Relaxed structures: Bi2O2Te

Films of Bi2O2Te with (101) faces were cut to different thicknesses. Each has the bulk's composition, and bare surfaces. The in-plane lattice was held at the bulk's, and all atoms relaxed.

Bi2O2Te (I4/mmm), relaxed in PBE (GPAW):
{"group": "I4/mmm", "cell": {"a": 4.014, "c": 12.882}, "sites": [["Bi", "4e", 0, 0, 0.3465], ["O", "4d", 0, 0.5, 0.25], ["Te", "2a", 0, 0, 0]]}

The (101) surface of Bi2O2Te (I4/mmm), 3.8 Å film, relaxed in PBE (GPAW):
5
Lattice="7.0391 0.0014 0 -1.1453 3.8473 0 0 0 15.66" pbc="T T F"
O 2.193 0.653 6.857
Bi 0.43 2.222 6.941
Te 4.748 3.507 7.83
Bi 3.171 0.944 8.719
O 1.408 2.513 8.803

The (101) surface of Bi2O2Te (I4/mmm), 7.7 Å film, relaxed in PBE (GPAW):
10
Lattice="7.0391 0.0014 0 -1.1453 3.8473 0 0 0 19.4983" pbc="T T F"
Bi 0.353 2.199 6.789
O 2.093 0.623 6.928
Te 4.748 3.508 7.772
O 1.164 2.441 8.802
Bi 2.933 0.873 8.913
Bi -0.478 1.952 10.585
O 1.291 0.384 10.696
Te 3.601 3.166 11.726
O 0.362 2.202 12.57
Bi 2.102 0.626 12.709

The (101) surface of Bi2O2Te (I4/mmm), 11.5 Å film, relaxed in PBE (GPAW):
15
Lattice="7.0391 0.0014 0 -1.1453 3.8473 0 0 0 23.3365" pbc="T T F"
Bi 0.336 2.194 6.757
O 2.057 0.612 6.941
Te 4.726 3.501 7.77
O 1.118 2.427 8.786
Bi 2.826 0.841 8.975
Bi 6.438 1.917 10.468
O 1.202 0.358 10.699
Te 3.601 3.166 11.668
O 0.108 2.126 12.638
Bi 1.91 0.569 12.868
Bi 5.523 1.644 14.361
O 0.191 0.057 14.551
Te 2.477 2.831 15.567
O 6.291 1.873 16.396
Bi 0.973 0.29 16.58
